Tetragonal Sr2AgAuBi2 from first principles

Sr2AgAuBi2 was modelled from SrAuBi (F-43m) by replacing 50% of the Au by Ag in an ordered pattern.

Method
Our DFT code relaxed the cell in r2SCAN, with our DFT code's soft PAW datasets, plane waves to 500 eV, Gaussian smearing of 0.1 eV. A copy was also relaxed with the hybrid HSE06 (our DFT code), PBEsol (our DFT code) and the machine-learned potential PET-OMat-S.

Computing times, on virtual CPUs of a shared AMD EPYC server
Method | k-points | One run
r2SCAN (our DFT code) | 8×8×6 | 2 min on 1 CPU
r2SCAN (VASP) | 8×8×6 | not given
PBEsol (our DFT code) | 8×8×6 | 71 s on 1 CPU
v2-sregTM (VASP) | 8×8×6 | not given
r2SCAN+D3(BJ) (VASP) | 8×8×6 | not given
HSE06 (our DFT code) | 7×7×5 | 81 s on 6 CPUs
PET-OMat-S | n/a | under 1 s on 1 CPU
One run is the wall time to compute the 6-atom cell from scratch, at fixed geometry with those k-points, plus any analysis of its bands, orbitals and charges, which differs between methods.

HSE06 tends to make a metal's bands too wide and its moments too large, so a GGA is often nearer to measurement. The density of states is a broadened average over interpolated bands, and can be 20% or more from the value at the Fermi level itself.

Structure
{"space_group": "P-4m2 (No. 115)", "abc_angstrom": [5.054, 5.054, 7.152], "angles": [90, 90, 90], "sites": [["Sr", "2g", 0, 0.5, 0.2444], ["Au", "1b", 0.5, 0.5, 0], ["Ag", "1d", 0, 0, 0.5], ["Bi", "2g", 0.5, 0, 0.2522]]}

Properties
Property | Method and value
Formation energy (eV/atom) | r2SCAN gives −0.725, HSE06 gives −0.697, PBEsol gives −0.640, PET-OMat-S gives −0.615
Volume per atom (Å³) | r2SCAN gives 30.45, HSE06 gives 30.48, PBEsol gives 29.36, PET-OMat-S gives 31.15
Bulk modulus (GPa) | HSE06 gives 44, PBEsol gives 48, PET-OMat-S gives 42
Density of states at E_F (states/eV per atom) | r2SCAN gives 0.06, HSE06 gives 0.02, PBEsol gives 0.09
Shear modulus (GPa) | HSE06 gives 19, PBEsol gives 21, PET-OMat-S gives 19
Debye temperature from elasticity (K) | HSE06 gives 161, PBEsol gives 170, PET-OMat-S gives 161

It has no band gap in r2SCAN. It has none in HSE06 either.

Stability
At 0 K, PBEsol finds no imaginary vibration at the zone centre.